Relaxed structures: LiGaSe2

The outermost plane of Se on both faces of a (11-20) film of LiGaSe2 was replaced by S or Te. The film has 16 atoms in its cell. They relaxed, at the in-plane lattice that an earlier step gave it.

A (11-20) film of LiGaSe2, about 8 Å thick (on the ordered crystal's own axes), relaxed in PBE (GPAW):
16
Lattice="7.1849 0 0 -2.2887 6.6404 0 0 0 19.0751" pbc="T T F"
Se 3.784 2.494 5.976
Se -1.094 5.809 6.588
Li 3.631 0.168 6.873
Ga 5.611 3.466 6.941
Li 2.705 3.243 8.216
Se 0.078 2.463 8.504
Ga 4.747 6.538 8.486
Se 2.57 5.701 8.676
Se 3.714 2.381 10.399
Ga 5.892 3.218 10.589
Se -1.067 5.784 10.571
Li 1.561 6.563 10.859
Ga 6.756 0.145 12.134
Li 2.487 3.488 12.202
Se 0.051 2.489 12.487
Se 2.64 5.814 13.1

A (11-20) film of LiGaSe2, about 8 Å thick (on the ordered crystal's own axes), with S for the outermost Se, relaxed in PBE (GPAW):
16
Lattice="7.1849 0 0 -2.2887 6.6404 0 0 0 20.1248" pbc="T T F"
S 3.827 2.499 6.688
Se -1.1 5.781 7.112
Li 3.634 0.249 7.403
Ga 5.596 3.45 7.505
Li 2.716 3.238 8.733
Se 0.077 2.443 9.036
Ga 4.733 6.52 9.002
Se 2.549 5.701 9.179
Se 3.693 2.381 10.946
Ga 5.877 3.2 11.123
Se -1.067 5.763 11.089
Li 1.572 6.558 11.392
Ga 6.74 0.13 12.62
Li 2.49 3.569 12.722
Se 0.044 2.461 13.012
S 2.683 5.82 13.437

A (11-20) film of LiGaSe2, about 8 Å thick (on the ordered crystal's own axes), with Te for the outermost Se, relaxed in PBE (GPAW):
16
Lattice="7.1849 0 0 -2.2887 6.6404 0 0 0 20.1248" pbc="T T F"
Te 3.735 2.474 6.211
Se -1.093 5.857 7.114
Li 3.636 0.035 7.374
Ga 5.639 3.499 7.405
Li 2.689 3.246 8.754
Se 0.073 2.499 9.019
Ga 4.761 6.57 9.024
Se 2.593 5.701 9.225
Se 3.738 2.381 10.9
Ga 5.905 3.25 11.101
Se -1.072 5.819 11.105
Li 1.545 6.566 11.371
Ga 6.783 0.179 12.72
Li 2.491 3.356 12.751
Se 0.052 2.537 13.011
Te 2.59 5.794 13.914
